Relaxed structures from a DFT study of Cr on Hf's site in HfO2 (Pca21)

They can include metastable forms and reference structures, such as a clean host or a free molecule. Learned potentials proposed many of the starting structures, and made any amorphous part.

A periodic cell (CrHf31O64, charge +2), relaxed in r2SCAN:
96
Lattice="10.4923 0 0 5.2462 -10.0601 0 5.2462 0 -10.1175" pbc="T T T"
Hf 15.917 -8.863 -10.077
Hf 13.309 -6.182 -10.081
Hf 10.67 -3.902 -10.115
Hf 15.891 -3.845 -10.116
Cr 10.832 -8.801 -9.963
Hf 18.433 -6.197 -10.031
Hf 8.088 -1.243 -10.034
O 20.1 -9.819 -9.139
O 14.647 -9.912 -8.838
O 11.915 -5.223 -8.817
O 17.152 -5.194 -8.828
O 9.29 -4.845 -8.841
O 14.532 -4.824 -8.838
O 6.793 -0.154 -8.82
O 12.049 -0.101 -8.811
O 11.226 -7.905 -8.451
O 11.264 -2.811 -8.389
O 16.469 -7.807 -8.322
O 8.622 -7.204 -8.305
O 13.845 -7.208 -8.307
O 6.006 -2.827 -8.336
O 8.646 -2.191 -8.283
O 13.878 -2.111 -8.314
Hf 13.043 -8.903 -7.555
Hf 7.708 -3.837 -7.552
Hf 12.963 -3.804 -7.569
Hf 5.144 -1.157 -7.626
Hf 18.155 -8.784 -7.5
Hf 15.552 -6.168 -7.538
Hf 10.321 -6.143 -7.54
Hf 10.399 -1.184 -7.54
O 9.104 -9.849 -6.447
O 14.351 -9.871 -6.32
O 6.452 -5.192 -6.309
O 11.693 -5.169 -6.3
O 9.088 -4.846 -6.323
O 14.308 -4.827 -6.307
O 6.479 -0.169 -6.328
O 11.707 -0.149 -6.256
O 12.374 -7.843 -5.852
O 9.763 -7.215 -5.809
O 15.016 -7.201 -5.763
O 7.158 -2.843 -5.787
O 12.391 -2.8 -5.811
O 9.79 -2.174 -5.794
O 4.545 -2.133 -5.811
O 7.136 -7.853 -5.747
Hf 10.661 -8.891 -5.069
Hf 5.402 -3.802 -5.057
Hf 8.042 -1.167 -5.054
Hf 13.293 -1.142 -5.056
Hf 15.889 -8.876 -4.998
Hf 8.048 -6.184 -5.036
Hf 13.264 -6.194 -5.043
Hf 10.671 -3.817 -5.005
O 9.261 -9.856 -3.828
O 14.515 -9.875 -3.821
O 6.64 -5.217 -3.791
O 11.922 -5.208 -3.767
O 9.284 -4.869 -3.797
O 14.529 -4.822 -3.796
O 6.637 -0.204 -3.793
O 11.898 -0.202 -3.679
O 11.182 -7.866 -3.299
O 5.955 -2.858 -3.251
O 3.327 -2.205 -3.312
O 8.603 -2.233 -3.318
O 5.949 -7.87 -3.215
O 8.548 -7.205 -3.229
O 13.846 -7.22 -3.247
O 11.201 -2.866 -3.216
Hf 5.089 -6.156 -2.624
Hf 7.669 -8.856 -2.48
Hf 12.902 -8.898 -2.542
Hf 10.321 -6.204 -2.523
Hf 7.703 -3.862 -2.544
Hf 12.938 -3.849 -2.507
Hf 5.025 -1.184 -2.535
Hf 10.236 -1.164 -2.487
O 8.773 -0.08 -1.443
O 8.922 -9.976 -1.267
O 9.063 -4.85 -1.259
O 6.43 -5.317 -1.241
O 11.673 -5.21 -1.232
O 3.824 -5.067 -1.243
O 6.278 -0.171 -1.225
O 6.153 -10.007 -1.095
O 7.146 -2.899 -0.761
O 4.501 -2.292 -0.775
O 12.449 -7.872 -0.734
O 9.765 -7.237 -0.75
O 1.896 -2.821 -0.744
O 9.768 -2.2 -0.717
O 7.198 -7.948 -0.575
O 4.655 -7.673 -0.594
Hf 7.975 -1.227 -0.021

A periodic cell (CrHf31O64, atomic moments summing to 1.8 μB), relaxed in r2SCAN:
96
Lattice="10.4923 0 0 5.2462 -10.0601 0 5.2462 0 -10.1175" pbc="T T T"
Hf 15.885 -8.876 -10.102
Hf 13.286 -6.181 -10.088
Hf 18.511 -6.245 -10.066
Hf 10.663 -3.851 -10.103
Hf 15.902 -3.851 -10.107
Hf 8.006 -1.173 -10.087
Hf 13.269 -1.165 -10.113
Cr 10.83 -8.747 -10.003
O 14.54 -9.875 -8.853
O 19.825 -9.815 -8.947
O 11.919 -5.203 -8.825
O 17.169 -5.211 -8.842
O 9.297 -4.838 -8.836
O 14.541 -4.833 -8.831
O 11.913 -0.172 -8.844
O 6.672 -0.132 -8.847
O 11.209 -7.879 -8.371
O 16.457 -7.864 -8.321
O 8.578 -7.177 -8.272
O 13.83 -7.202 -8.303
O 5.969 -2.822 -8.328
O 11.208 -2.84 -8.322
O 8.574 -2.164 -8.309
O 13.827 -2.146 -8.294
Hf 12.964 -8.885 -7.573
Hf 18.211 -8.881 -7.605
Hf 10.319 -6.18 -7.559
Hf 15.567 -6.203 -7.562
Hf 7.691 -3.842 -7.568
Hf 12.946 -3.83 -7.559
Hf 10.331 -1.169 -7.581
Hf 5.07 -1.119 -7.639
O 9.082 -9.865 -6.352
O 14.33 -9.872 -6.335
O 6.436 -5.204 -6.31
O 11.686 -5.199 -6.299
O 9.065 -4.849 -6.315
O 14.305 -4.846 -6.301
O 6.455 -0.18 -6.333
O 11.71 -0.19 -6.308
O 7.166 -7.885 -5.795
O 12.395 -7.868 -5.803
O 9.785 -7.208 -5.781
O 15.025 -7.214 -5.775
O 7.157 -2.857 -5.776
O 12.4 -2.844 -5.771
O 4.534 -2.163 -5.796
O 9.783 -2.18 -5.804
Hf 10.657 -8.893 -5.055
Hf 15.918 -8.891 -5.053
Hf 8.045 -1.175 -5.059
Hf 13.293 -1.167 -5.052
Hf 8.033 -6.215 -5.046
Hf 13.285 -6.207 -5.03
Hf 5.402 -3.832 -5.046
Hf 10.658 -3.835 -5.02
O 9.274 -9.873 -3.798
O 14.532 -9.874 -3.828
O 6.657 -5.223 -3.777
O 11.915 -5.218 -3.776
O 9.284 -4.863 -3.788
O 14.542 -4.854 -3.77
O 6.652 -0.201 -3.798
O 11.906 -0.204 -3.738
O 5.949 -7.875 -3.276
O 11.174 -7.877 -3.272
O 3.321 -2.201 -3.272
O 8.586 -2.208 -3.298
O 8.551 -7.211 -3.237
O 13.827 -7.214 -3.22
O 5.944 -2.854 -3.248
O 11.188 -2.865 -3.224
Hf 7.649 -8.871 -2.487
Hf 12.914 -8.901 -2.532
Hf 5.092 -6.216 -2.523
Hf 10.308 -6.209 -2.519
Hf 12.932 -3.865 -2.507
Hf 7.691 -3.848 -2.524
Hf 5.039 -1.184 -2.522
Hf 10.276 -1.149 -2.48
O 14.123 -10.045 -1.392
O 8.988 -9.912 -1.26
O 9.056 -4.845 -1.254
O 6.338 -0.163 -1.254
O 6.432 -5.228 -1.242
O 11.677 -5.219 -1.245
O 3.814 -4.957 -1.235
O 1.054 -0.039 -1.166
O 7.15 -7.864 -0.677
O 12.404 -7.886 -0.724
O 9.757 -7.217 -0.732
O 1.898 -2.83 -0.743
O 7.142 -2.849 -0.74
O 4.498 -2.215 -0.736
O 9.767 -2.204 -0.713
O 4.614 -7.412 -0.647

A periodic cell (CrHf31O64, charge -2, atomic moments summing to 3.5 μB), relaxed in r2SCAN:
96
Lattice="10.4923 0 0 5.2462 -10.0601 0 5.2462 0 -10.1175" pbc="T T T"
Hf 18.566 -6.231 -10.111
Hf 15.919 -3.871 -10.107
Cr 10.726 -8.747 -9.982
O 14.518 -9.877 -8.873
O 19.732 -9.843 -8.896
O 6.647 -0.157 -8.863
O 11.881 -0.198 -8.879
O 11.9 -5.224 -8.844
O 17.143 -5.227 -8.84
O 9.271 -4.816 -8.85
O 14.524 -4.838 -8.845
O 16.443 -7.895 -8.306
O 8.57 -7.172 -8.271
O 13.825 -7.207 -8.312
O 11.201 -2.86 -8.311
O 5.948 -2.844 -8.307
O 8.565 -2.164 -8.29
O 13.826 -2.166 -8.299
O 11.223 -7.862 -7.955
Hf 5.08 -1.107 -7.653
Hf 12.927 -8.886 -7.575
Hf 18.21 -8.9 -7.635
Hf 15.571 -6.204 -7.589
Hf 7.687 -3.851 -7.587
Hf 12.949 -3.852 -7.583
Hf 10.311 -1.171 -7.61
Hf 10.306 -6.184 -7.535
O 11.725 -0.194 -6.369
O 9.101 -9.851 -6.347
O 14.349 -9.877 -6.345
O 6.44 -5.212 -6.316
O 11.707 -5.208 -6.298
O 9.06 -4.832 -6.302
O 14.322 -4.838 -6.319
O 6.472 -0.21 -6.322
O 7.184 -7.888 -5.798
O 15.047 -7.196 -5.786
O 7.169 -2.863 -5.77
O 12.416 -2.853 -5.773
O 4.55 -2.162 -5.792
O 9.804 -2.172 -5.792
O 9.8 -7.161 -5.685
O 12.483 -7.94 -5.642
Hf 10.683 -8.877 -5.067
Hf 15.929 -8.898 -5.092
Hf 8.056 -1.175 -5.064
Hf 13.309 -1.162 -5.077
Hf 8.03 -6.215 -5.026
Hf 13.306 -6.205 -5.027
Hf 5.416 -3.843 -5.048
Hf 10.666 -3.843 -5.026
O 11.903 -0.167 -3.858
O 9.288 -9.88 -3.814
O 14.543 -9.866 -3.837
O 6.681 -5.198 -3.784
O 11.921 -5.217 -3.781
O 9.301 -4.854 -3.781
O 14.549 -4.858 -3.783
O 6.665 -0.203 -3.796
O 5.949 -7.88 -3.291
O 3.327 -2.181 -3.267
O 8.589 -2.208 -3.299
O 11.172 -7.907 -3.223
O 8.554 -7.205 -3.214
O 13.815 -7.197 -3.221
O 11.2 -2.861 -3.23
O 5.947 -2.849 -3.244
Hf 7.645 -8.91 -2.494
Hf 12.948 -8.905 -2.531
Hf 5.069 -6.249 -2.471
Hf 10.311 -6.221 -2.518
Hf 12.943 -3.854 -2.507
Hf 7.703 -3.849 -2.522
Hf 5.068 -1.16 -2.533
Hf 10.326 -1.141 -2.495
O 14.202 -10.027 -1.391
O 1.352 -0.364 -1.371
O 9.1 -9.841 -1.272
O 6.447 -5.204 -1.256
O 11.696 -5.238 -1.263
O 9.063 -4.853 -1.26
O 3.831 -4.832 -1.26
O 6.409 -0.183 -1.272
O 7.145 -7.879 -0.732
O 12.407 -7.907 -0.706
O 4.514 -7.183 -0.713
O 9.786 -7.19 -0.7
O 1.942 -2.916 -0.672
O 7.153 -2.849 -0.727
O 4.522 -2.168 -0.728
O 9.792 -2.208 -0.716
Hf 10.65 -8.891 -0.011
Hf 8.018 -6.223 -0.002
Hf 5.405 -3.851 0
Hf 8.049 -1.155 -0.011
Hf 2.757 -1.143 -0.022

A periodic cell (CrHf31O64, charge -4, atomic moments summing to 3.4 μB), relaxed in r2SCAN:
96
Lattice="10.4923 0 0 5.2462 -10.0601 0 5.2462 0 -10.1175" pbc="T T T"
Hf 18.558 -6.23 -10.113
Hf 15.887 -3.881 -10.096
Hf 10.606 -3.803 -10.103
Hf 13.314 -1.131 -10.105
Hf 13.238 -6.363 -9.986
Cr 11.231 -8.299 -9.892
O 14.518 -9.916 -8.894
O 11.843 -0.22 -8.897
O 19.667 -9.922 -8.834
O 11.871 -5.248 -8.813
O 17.14 -5.24 -8.839
O 14.515 -4.865 -8.836
O 9.262 -4.836 -8.841
O 6.641 -0.396 -8.753
O 16.427 -7.92 -8.302
O 8.541 -7.167 -8.264
O 5.919 -2.921 -8.269
O 11.21 -2.881 -8.28
O 8.598 -2.223 -8.323
O 13.83 -2.234 -8.296
O 13.843 -7.129 -8.111
O 11.065 -7.998 -7.868
Hf 12.884 -8.886 -7.673
Hf 18.23 -8.932 -7.66
Hf 15.592 -6.205 -7.563
Hf 7.68 -3.854 -7.588
Hf 12.955 -3.896 -7.577
Hf 10.298 -1.192 -7.623
Hf 5.073 -1.131 -7.635
Hf 10.298 -6.197 -7.537
O 14.349 -9.897 -6.387
O 11.753 -0.236 -6.401
O 9.108 -9.862 -6.326
O 6.46 -5.224 -6.287
O 11.71 -5.228 -6.282
O 9.074 -4.836 -6.309
O 14.345 -4.829 -6.287
O 6.471 -0.213 -6.284
O 7.201 -7.913 -5.835
O 15.075 -7.194 -5.763
O 7.182 -2.865 -5.772
O 12.428 -2.88 -5.76
O 4.559 -2.184 -5.761
O 9.808 -2.182 -5.787
O 9.806 -7.15 -5.702
O 12.48 -7.92 -5.633
Hf 15.918 -8.929 -5.166
Hf 10.701 -8.862 -5.083
Hf 8.051 -1.165 -5.068
Hf 13.321 -1.186 -5.09
Hf 8.041 -6.226 -5.046
Hf 13.35 -6.222 -4.999
Hf 5.431 -3.866 -5.011
Hf 10.677 -3.852 -5.021
O 14.55 -9.878 -3.861
O 11.894 -0.212 -3.89
O 9.3 -9.897 -3.834
O 6.743 -5.197 -3.757
O 11.946 -5.215 -3.765
O 9.326 -4.861 -3.784
O 6.675 -0.189 -3.784
O 14.602 -4.881 -3.746
O 5.931 -7.91 -3.463
O 8.631 -7.251 -3.336
O 5.953 -2.822 -3.25
O 3.32 -2.184 -3.259
O 8.585 -2.204 -3.29
O 11.185 -7.894 -3.211
O 13.847 -7.208 -3.197
O 11.193 -2.858 -3.226
Hf 7.637 -8.9 -2.618
Hf 12.948 -8.892 -2.525
Hf 10.283 -6.216 -2.504
Hf 12.952 -3.859 -2.489
Hf 7.701 -3.843 -2.466
Hf 5.066 -1.152 -2.537
Hf 10.319 -1.127 -2.488
Hf 5.19 -6.344 -2.389
O 14.181 -10.035 -1.406
O 1.303 -0.225 -1.361
O 9.057 -9.792 -1.306
O 7.007 -7.477 -1.312
O 11.677 -5.235 -1.251
O 9.053 -4.863 -1.261
O 6.383 -0.167 -1.278
O 6.36 -5.044 -1.248
O 3.788 -4.804 -1.227
O 12.384 -7.907 -0.7
O 4.48 -7.168 -0.697
O 9.751 -7.211 -0.676
O 1.897 -2.868 -0.689
O 7.139 -2.797 -0.699
O 9.79 -2.207 -0.717
O 4.498 -2.13 -0.74
Hf 10.629 -8.909 -0.014
Hf 2.702 -1.075 -0.033

A periodic cell (CrHf31O64, charge -3, atomic moments summing to 4.2 μB), relaxed in r2SCAN:
96
Lattice="10.4923 0 0 5.2462 -10.0601 0 5.2462 0 -10.1175" pbc="T T T"
Hf 15.917 -3.869 -10.099
Hf 13.296 -1.147 -10.114
Cr 10.715 -8.719 -9.994
O 14.501 -9.876 -8.873
O 19.698 -9.871 -8.868
O 9.263 -4.821 -8.858
O 11.85 -0.223 -8.873
O 11.886 -5.235 -8.846
O 17.132 -5.24 -8.84
O 14.518 -4.841 -8.846
O 6.66 -0.22 -8.818
O 16.435 -7.909 -8.302
O 8.568 -7.179 -8.284
O 13.816 -7.214 -8.317
O 5.944 -2.862 -8.294
O 11.198 -2.875 -8.3
O 8.575 -2.182 -8.287
O 13.828 -2.191 -8.297
O 11.206 -7.889 -7.949
Hf 12.915 -8.897 -7.576
Hf 18.208 -8.906 -7.64
Hf 15.567 -6.208 -7.595
Hf 7.684 -3.862 -7.591
Hf 12.945 -3.863 -7.584
Hf 10.306 -1.177 -7.613
Hf 5.075 -1.113 -7.644
Hf 10.3 -6.199 -7.547
O 11.728 -0.205 -6.363
O 14.348 -9.885 -6.345
O 9.103 -9.85 -6.332
O 6.443 -5.223 -6.311
O 11.708 -5.221 -6.299
O 9.064 -4.837 -6.307
O 14.328 -4.837 -6.323
O 6.469 -0.221 -6.3
O 7.185 -7.892 -5.8
O 15.047 -7.202 -5.794
O 7.172 -2.867 -5.768
O 12.42 -2.861 -5.767
O 4.549 -2.165 -5.785
O 9.803 -2.175 -5.783
O 9.798 -7.163 -5.694
O 12.482 -7.944 -5.646
Hf 10.685 -8.877 -5.064
Hf 15.933 -8.898 -5.091
Hf 8.053 -1.174 -5.056
Hf 13.309 -1.162 -5.071
Hf 8.032 -6.217 -5.029
Hf 13.308 -6.205 -5.036
Hf 5.418 -3.845 -5.05
Hf 10.671 -3.849 -5.029
O 11.9 -0.174 -3.853
O 9.294 -9.883 -3.81
O 14.545 -9.865 -3.834
O 6.689 -5.182 -3.79
O 11.917 -5.219 -3.78
O 14.543 -4.851 -3.792
O 9.301 -4.848 -3.783
O 6.671 -0.196 -3.784
O 5.956 -7.866 -3.314
O 3.325 -2.172 -3.256
O 8.587 -2.199 -3.288
O 11.177 -7.903 -3.226
O 8.57 -7.205 -3.234
O 13.815 -7.199 -3.249
O 11.196 -2.856 -3.232
O 5.946 -2.842 -3.244
Hf 7.648 -8.896 -2.5
Hf 12.953 -8.894 -2.521
Hf 5.063 -6.239 -2.476
Hf 10.316 -6.217 -2.517
Hf 7.702 -3.844 -2.517
Hf 12.941 -3.845 -2.51
Hf 5.071 -1.154 -2.524
Hf 10.331 -1.132 -2.485
O 14.209 -10.018 -1.382
O 1.356 -0.35 -1.36
O 9.106 -9.832 -1.272
O 6.453 -5.196 -1.262
O 11.702 -5.225 -1.267
O 3.839 -4.778 -1.263
O 9.073 -4.839 -1.263
O 6.419 -0.187 -1.267
O 7.185 -7.836 -0.796
O 4.493 -7.15 -0.76
O 12.408 -7.906 -0.711
O 9.81 -7.176 -0.694
O 1.933 -2.905 -0.673
O 7.154 -2.846 -0.721
O 9.795 -2.202 -0.709
O 4.53 -2.149 -0.714
Hf 10.657 -8.891 -0.005
Hf 8.023 -6.217 -0.003
Hf 13.328 -6.22 -0.011
Hf 5.406 -3.849 -0.004
Hf 2.753 -1.135 -0.016

A periodic cell (CrHf31O64, charge -1, atomic moments summing to 2.7 μB), relaxed in r2SCAN:
96
Lattice="10.4923 0 0 5.2462 -10.0601 0 5.2462 0 -10.1175" pbc="T T T"
Hf 15.885 -8.882 -10.114
Hf 18.571 -6.259 -10.094
Hf 13.271 -6.195 -10.099
Hf 15.912 -3.867 -10.111
Hf 10.653 -3.846 -10.112
Cr 10.844 -8.787 -9.921
O 14.521 -9.868 -8.861
O 19.803 -9.832 -8.921
O 11.902 -0.179 -8.861
O 6.663 -0.124 -8.853
O 11.913 -5.197 -8.837
O 17.163 -5.216 -8.846
O 9.292 -4.825 -8.834
O 14.534 -4.833 -8.839
O 16.445 -7.88 -8.309
O 8.565 -7.173 -8.263
O 13.827 -7.193 -8.299
O 5.958 -2.827 -8.325
O 11.202 -2.841 -8.318
O 8.56 -2.157 -8.312
O 13.822 -2.151 -8.289
O 11.202 -7.849 -8.242
Hf 12.949 -8.866 -7.565
Hf 18.209 -8.889 -7.614
Hf 10.311 -6.174 -7.555
Hf 15.573 -6.197 -7.578
Hf 7.688 -3.846 -7.582
Hf 12.945 -3.838 -7.566
Hf 10.314 -1.166 -7.597
Hf 5.07 -1.125 -7.632
O 9.081 -9.863 -6.347
O 14.329 -9.872 -6.338
O 6.436 -5.207 -6.313
O 11.688 -5.198 -6.307
O 9.052 -4.839 -6.304
O 14.311 -4.84 -6.309
O 6.453 -0.181 -6.33
O 11.707 -0.191 -6.338
O 7.167 -7.888 -5.791
O 12.413 -7.884 -5.753
O 15.03 -7.208 -5.783
O 7.15 -2.855 -5.779
O 12.401 -2.849 -5.77
O 4.535 -2.165 -5.788
O 9.783 -2.178 -5.807
O 9.787 -7.193 -5.749
Hf 10.657 -8.887 -5.051
Hf 15.916 -8.895 -5.069
Hf 8.044 -1.176 -5.059
Hf 13.291 -1.168 -5.06
Hf 8.027 -6.214 -5.032
Hf 13.294 -6.2 -5.031
Hf 5.402 -3.847 -5.038
Hf 10.653 -3.84 -5.025
O 9.275 -9.88 -3.803
O 14.536 -9.875 -3.831
O 6.668 -5.207 -3.783
O 11.911 -5.218 -3.786
O 9.292 -4.864 -3.784
O 14.54 -4.864 -3.77
O 6.657 -0.198 -3.798
O 11.902 -0.188 -3.8
O 5.942 -7.88 -3.276
O 11.169 -7.892 -3.25
O 3.317 -2.19 -3.264
O 8.581 -2.215 -3.306
O 8.544 -7.214 -3.219
O 13.808 -7.213 -3.233
O 5.941 -2.852 -3.244
O 11.188 -2.861 -3.233
Hf 7.632 -8.897 -2.486
Hf 12.927 -8.906 -2.522
Hf 5.063 -6.257 -2.462
Hf 10.307 -6.215 -2.517
Hf 7.693 -3.854 -2.523
Hf 12.935 -3.867 -2.514
Hf 5.047 -1.175 -2.525
Hf 10.301 -1.145 -2.488
O 14.152 -10.045 -1.392
O 9.027 -9.882 -1.267
O 11.685 -5.226 -1.263
O 9.057 -4.85 -1.256
O 1.157 -0.17 -1.254
O 6.36 -0.17 -1.263
O 6.441 -5.215 -1.248
O 3.816 -4.877 -1.242
O 7.148 -7.883 -0.669
O 12.393 -7.897 -0.715
O 4.557 -7.27 -0.675
O 9.766 -7.203 -0.714
O 1.908 -2.86 -0.726
O 7.14 -2.844 -0.736
O 4.504 -2.184 -0.727
O 9.771 -2.214 -0.716
Hf 2.741 -1.154 -0.008
Hf 8.035 -1.162 -0.003

A periodic cell (CrHf31O64, charge +1, atomic moments summing to 0.9 μB), relaxed in r2SCAN:
96
Lattice="10.4923 0 0 5.2462 -10.0601 0 5.2462 0 -10.1175" pbc="T T T"
Hf 15.892 -8.875 -10.095
Hf 13.308 -6.159 -10.067
Hf 10.667 -3.878 -10.107
Hf 15.887 -3.835 -10.109
Hf 8.027 -1.195 -10.073
Cr 10.893 -8.743 -9.997
Hf 18.438 -6.202 -10.034
O 19.884 -9.826 -8.987
O 14.566 -9.879 -8.852
O 6.698 -0.122 -8.855
O 11.914 -5.206 -8.82
O 17.149 -5.189 -8.831
O 9.283 -4.835 -8.847
O 14.533 -4.837 -8.841
O 11.946 -0.152 -8.839
O 11.208 -7.891 -8.354
O 16.471 -7.841 -8.328
O 8.583 -7.168 -8.284
O 13.841 -7.196 -8.288
O 5.976 -2.81 -8.335
O 11.215 -2.833 -8.346
O 8.588 -2.156 -8.3
O 13.838 -2.142 -8.301
Hf 12.987 -8.883 -7.564
Hf 18.218 -8.862 -7.595
Hf 10.314 -6.166 -7.552
Hf 7.695 -3.825 -7.557
Hf 12.944 -3.817 -7.558
Hf 10.353 -1.165 -7.575
Hf 5.083 -1.11 -7.648
Hf 15.566 -6.195 -7.546
O 9.09 -9.855 -6.367
O 14.344 -9.86 -6.334
O 6.441 -5.192 -6.312
O 11.683 -5.19 -6.296
O 9.069 -4.845 -6.321
O 14.304 -4.838 -6.311
O 6.467 -0.173 -6.339
O 11.714 -0.175 -6.301
O 7.158 -7.877 -5.788
O 12.392 -7.865 -5.803
O 9.776 -7.203 -5.782
O 15.028 -7.195 -5.752
O 7.154 -2.843 -5.779
O 12.391 -2.831 -5.781
O 9.782 -2.173 -5.806
O 4.529 -2.144 -5.802
Hf 10.654 -8.893 -5.061
Hf 5.401 -3.804 -5.068
Hf 8.045 -1.162 -5.064
Hf 13.289 -1.159 -5.059
Hf 15.912 -8.885 -5.04
Hf 8.035 -6.208 -5.049
Hf 13.265 -6.196 -5.04
Hf 10.652 -3.826 -5.015
O 9.26 -9.862 -3.799
O 14.524 -9.869 -3.833
O 6.639 -5.215 -3.79
O 11.911 -5.214 -3.768
O 9.277 -4.867 -3.791
O 14.524 -4.82 -3.799
O 6.64 -0.201 -3.801
O 11.899 -0.198 -3.733
O 11.174 -7.874 -3.277
O 3.315 -2.196 -3.279
O 8.589 -2.22 -3.313
O 5.952 -7.871 -3.233
O 8.538 -7.208 -3.223
O 13.843 -7.207 -3.226
O 5.94 -2.86 -3.244
O 11.191 -2.863 -3.219
Hf 5.094 -6.154 -2.627
Hf 7.664 -8.892 -2.504
Hf 12.909 -8.897 -2.541
Hf 10.303 -6.209 -2.52
Hf 12.924 -3.856 -2.507
Hf 7.697 -3.844 -2.535
Hf 5.033 -1.186 -2.523
Hf 10.256 -1.145 -2.485
O 8.835 -0.025 -1.426
O 8.966 -9.931 -1.26
O 3.821 -5.05 -1.25
O 9.052 -4.844 -1.256
O 6.423 -5.32 -1.233
O 11.663 -5.213 -1.233
O 6.315 -0.161 -1.248
O 1.021 -0.016 -1.164
O 4.489 -2.253 -0.751
O 12.429 -7.873 -0.728
O 9.745 -7.225 -0.733
O 7.14 -2.879 -0.746
O 1.899 -2.836 -0.739
O 9.762 -2.203 -0.725
O 7.17 -7.944 -0.562
O 4.625 -7.632 -0.545
Hf 8.016 -1.173 -0.004

A periodic cell (CrHf31O64, atomic moments summing to 1.8 μB), relaxed in r2SCAN:
96
Lattice="10.4923 0 0 5.2462 -10.0601 0 5.2462 0 -10.1175" pbc="T T T"
Hf 15.887 -8.884 -10.114
Hf 13.256 -6.202 -10.102
Hf 18.528 -6.247 -10.078
Hf 15.889 -3.858 -10.114
Hf 10.651 -3.848 -10.107
Hf 7.999 -1.167 -10.106
Cr 10.743 -8.828 -10.039
O 14.517 -9.875 -8.861
O 19.814 -9.808 -8.934
O 17.152 -5.213 -8.855
O 11.906 -0.172 -8.853
O 6.624 -0.147 -8.868
O 11.903 -5.204 -8.836
O 9.286 -4.837 -8.842
O 14.522 -4.837 -8.843
O 11.182 -7.89 -8.421
O 16.433 -7.873 -8.323
O 8.554 -7.179 -8.27
O 13.808 -7.2 -8.309
O 5.947 -2.838 -8.321
O 11.19 -2.843 -8.312
O 8.556 -2.158 -8.31
O 13.812 -2.135 -8.311
Hf 12.938 -8.887 -7.599
Hf 18.191 -8.876 -7.595
Hf 10.307 -6.193 -7.582
Hf 15.555 -6.199 -7.577
Hf 7.683 -3.853 -7.578
Hf 12.937 -3.831 -7.573
Hf 10.317 -1.165 -7.581
Hf 5.059 -1.139 -7.625
O 9.065 -9.871 -6.355
O 14.305 -9.87 -6.338
O 6.429 -5.209 -6.321
O 11.677 -5.201 -6.322
O 9.059 -4.848 -6.322
O 14.297 -4.845 -6.312
O 6.44 -0.179 -6.342
O 11.689 -0.184 -6.315
O 7.149 -7.882 -5.792
O 12.372 -7.861 -5.833
O 9.772 -7.211 -5.792
O 15.009 -7.211 -5.784
O 7.151 -2.856 -5.777
O 12.393 -2.846 -5.777
O 4.527 -2.168 -5.793
O 9.773 -2.174 -5.793
Hf 10.644 -8.888 -5.055
Hf 15.903 -8.885 -5.057
Hf 8.024 -6.207 -5.052
Hf 8.031 -1.175 -5.056
Hf 13.28 -1.165 -5.056
Hf 13.271 -6.204 -5.046
Hf 5.399 -3.845 -5.047
Hf 10.65 -3.846 -5.037
O 9.272 -9.88 -3.802
O 14.523 -9.876 -3.818
O 6.651 -5.219 -3.782
O 11.903 -5.215 -3.79
O 9.275 -4.851 -3.792
O 14.535 -4.862 -3.778
O 6.649 -0.185 -3.806
O 11.9 -0.201 -3.748
O 5.938 -7.876 -3.28
O 11.182 -7.877 -3.271
O 5.94 -2.853 -3.251
O 3.321 -2.196 -3.268
O 8.571 -2.18 -3.263
O 8.551 -7.21 -3.247
O 13.815 -7.219 -3.241
O 11.186 -2.857 -3.237
Hf 7.642 -8.865 -2.494
Hf 12.927 -8.9 -2.526
Hf 5.075 -6.233 -2.501
Hf 10.3 -6.206 -2.525
Hf 12.929 -3.87 -2.518
Hf 7.684 -3.848 -2.519
Hf 5.046 -1.181 -2.527
Hf 10.29 -1.15 -2.496
O 9.016 -9.898 -1.272
O 14.238 -9.933 -1.322
O 6.426 -5.216 -1.251
O 11.669 -5.216 -1.258
O 9.046 -4.853 -1.258
O 6.391 -0.175 -1.268
O 3.805 -4.926 -1.245
O 1.098 -0.077 -1.185
O 7.108 -7.877 -0.701
O 12.378 -7.882 -0.729
O 4.562 -7.348 -0.653
O 9.739 -7.224 -0.735
O 1.889 -2.837 -0.743
O 7.139 -2.847 -0.725
O 4.498 -2.195 -0.73
O 9.762 -2.19 -0.721
Hf 8.032 -1.152 -0.015
